Ca2Ir4LiSi3 (P-4m2)

Ca2Ir4LiSi3 was derived from Ca2Ir4ZnGe3 (P-4m2) by replacing Ge by Si, then replacing Zn by Li.

How was it computed?
r2SCAN: meta-GGA DFT (our DFT code), gave the structure
N12-SX: hybrid DFT (VASP), at the r2SCAN geometry
PBEsol: plane-wave DFT (our DFT code), relaxed for itself

Computing times, on virtual CPUs of a shared AMD EPYC server
Method | k-points | One run
r2SCAN (our DFT code) | 8×8×4 | 92 s on 1 CPU
PBEsol (our DFT code) | 8×8×4 | 62 s on 1 CPU
TPSS (VASP) | 8×8×4 | not given
N12-SX (VASP) | 8×8×4 | not given
One run is the wall time to compute the 10-atom cell from scratch, at fixed geometry with those k-points, plus any analysis of its bands, orbitals and charges, which differs between methods. N12-SX (VASP) takes its exact exchange from every second k-point along each axis.

N12-SX tends to make a metal's bands too wide and its moments too large, so a GGA is often nearer to measurement. N12-SX is a screened hybrid of the Minnesota family, on a nonseparable gradient form that was fitted to molecules and solids. The density of states is a broadened average over interpolated bands, and can be 20% or more from the value at the Fermi level itself.

Where are the atoms?
{"space_group": "P-4m2 (No. 115)", "abc_angstrom": [4.092, 4.092, 9.88], "angles": [90, 90, 90], "sites": [["Ca", "2g", 0, 0.5, 0.2564], ["Li", "1c", 0.5, 0.5, 0.5], ["Si", "1d", 0, 0, 0.5], ["Si", "2g", 0.5, 0, 0.1264], ["Ir", "1a", 0, 0, 0], ["Ir", "1b", 0.5, 0.5, 0], ["Ir", "2g", 0.5, 0, 0.3655]]}

What is known of its stability?
At 0 K, PBEsol finds no imaginary vibration at the zone centre.

What does the calculation predict?
Formation energy (eV/atom): r2SCAN gives −0.867, PBEsol gives −0.781
Volume per atom (Å³): r2SCAN gives 16.55, PBEsol gives 16.34
Bulk modulus (GPa): r2SCAN gives 150, PBEsol gives 150
Density of states at E_F (states/eV per atom): r2SCAN gives 0.32, N12-SX gives 0.23, PBEsol gives 0.34
Shear modulus (GPa): r2SCAN gives 62, PBEsol gives 59
Debye temperature from elasticity (K): r2SCAN gives 336, PBEsol gives 326

It has no band gap in r2SCAN, and the states at the Fermi level are mainly Ir d and Si p. It has none in N12-SX either.